Relaxed structures: InGaSb2

Hydrostatic pressure was applied to InGaSb2. The atoms and the lattice relaxed at each pressure.

InGaSb2 (Pmmn), unstable to distortion according to a learned potential, relaxed in PBEsol (VASP) (doubtful):
{"group": "Pmmn", "origin": 2, "cell": {"a": 4.26, "b": 5.781, "c": 9.713}, "sites": [["Ga", "2a", 0.25, 0.25, 0.4033], ["In", "2b", 0.25, 0.75, 0.0795], ["Sb", "2a", 0.25, 0.25, 0.1306], ["Sb", "2b", 0.25, 0.75, 0.4297]]}

InGaSb2 (Pmmn), at 2 GPa, relaxed in PBEsol (VASP):
{"group": "Pmmn", "origin": 2, "cell": {"a": 3.091, "b": 5.777, "c": 11.034}, "sites": [["Ga", "2a", 0.25, 0.25, 0.3855], ["In", "2b", 0.25, 0.75, 0.1186], ["Sb", "2a", 0.25, 0.25, 0.1296], ["Sb", "2b", 0.25, 0.75, 0.3917]]}

InGaSb2 (Pmmn), at 4 GPa, relaxed in PBEsol (VASP):
{"group": "Pmmn", "origin": 2, "cell": {"a": 3.054, "b": 5.726, "c": 10.949}, "sites": [["Ga", "2a", 0.25, 0.25, 0.3848], ["In", "2b", 0.25, 0.75, 0.119], ["Sb", "2a", 0.25, 0.25, 0.1298], ["Sb", "2b", 0.25, 0.75, 0.3915]]}

InGaSb2 (Pmmn), at 6 GPa, relaxed in PBEsol (VASP):
{"group": "Pmmn", "origin": 2, "cell": {"a": 3.025, "b": 5.676, "c": 10.864}, "sites": [["Ga", "2a", 0.25, 0.25, 0.3833], ["In", "2b", 0.25, 0.75, 0.1205], ["Sb", "2a", 0.25, 0.25, 0.1288], ["Sb", "2b", 0.25, 0.75, 0.3921]]}

InGaSb2 (Pmmn), at 8 GPa, relaxed in PBEsol (VASP):
{"group": "Pmmn", "origin": 2, "cell": {"a": 2.999, "b": 5.632, "c": 10.79}, "sites": [["Ga", "2a", 0.25, 0.25, 0.3825], ["In", "2b", 0.25, 0.75, 0.1212], ["Sb", "2a", 0.25, 0.25, 0.1284], ["Sb", "2b", 0.25, 0.75, 0.3923]]}
